Relaxed structures: Zn5S4Se

In Zn5S4Se, one Zn atom in 15 (site 4 of 5) was replaced by Al or Au. All runs used one cell of 30 atoms, in which the atoms and the lattice relaxed.

Al substituting for Zn (site 4 of 5) in Zn5S4Se (Cm), 1 in 15, relaxed in PBEsol (VASP):
30
Lattice="6.3834 -5.7931 0.0008 6.3834 5.7931 0.0008 -4.6414 0 8.1849" pbc="T T T"
Zn 6.447 -1.915 0.039
Zn 0.098 0 0.007
Zn 6.447 1.915 0.039
S 6.984 -3.857 1.224
S 6.984 3.857 1.224
S 6.976 0 1.256
Zn 2.861 -1.968 1.736
Zn 9.259 0 1.733
Zn 2.861 1.968 1.736
S 3.495 -3.874 2.914
S 3.452 0 2.945
S 3.495 3.874 2.914
Zn 5.806 -3.835 3.231
Zn 5.806 3.835 3.231
Zn 5.818 0 3.281
S 6.386 -1.935 4.454
S 0.046 0 4.451
S 6.386 1.935 4.454
Zn 2.292 -3.883 4.909
Al 2.297 0 4.928
Zn 2.292 3.883 4.909
S 2.869 -1.896 6.096
S 9.276 0 6.11
S 2.869 1.896 6.096
Zn 5.213 -1.919 6.455
Zn -1.197 0 6.469
Zn 5.213 1.919 6.455
Se -0.591 -1.934 7.788
Se 5.814 0 7.79
Se -0.591 1.934 7.788

Au substituting for Zn (site 4 of 5) in Zn5S4Se (Cm), 1 in 15, relaxed in PBEsol (VASP):
30
Lattice="6.3803 -5.7357 0.0113 6.3803 5.7357 0.0113 -4.6257 0 8.1764" pbc="T T T"
Zn 6.496 -1.921 0.039
Zn 0.083 0 0.028
Zn 6.496 1.921 0.039
S 7.012 0 1.249
S 6.979 -3.836 1.277
S 6.979 3.836 1.277
Zn 2.875 -1.903 1.715
Zn 9.274 0 1.745
Zn 2.875 1.903 1.715
S 3.547 0 2.834
S 3.458 -3.809 2.91
S 3.458 3.809 2.91
Zn 5.818 0 3.249
Zn 5.761 -3.818 3.266
Zn 5.761 3.818 3.266
S -0.112 0 4.432
S 6.389 -1.914 4.461
S 6.389 1.914 4.461
Zn 2.294 -3.821 4.931
Au 2.263 0 4.913
Zn 2.294 3.821 4.931
S 9.249 0 6.148
S 2.937 -1.982 6.172
S 2.937 1.982 6.172
Zn -1.214 0 6.446
Zn 5.212 -1.925 6.456
Zn 5.212 1.925 6.456
Se -0.528 -1.899 7.782
Se 5.825 0 7.792
Se -0.528 1.899 7.782
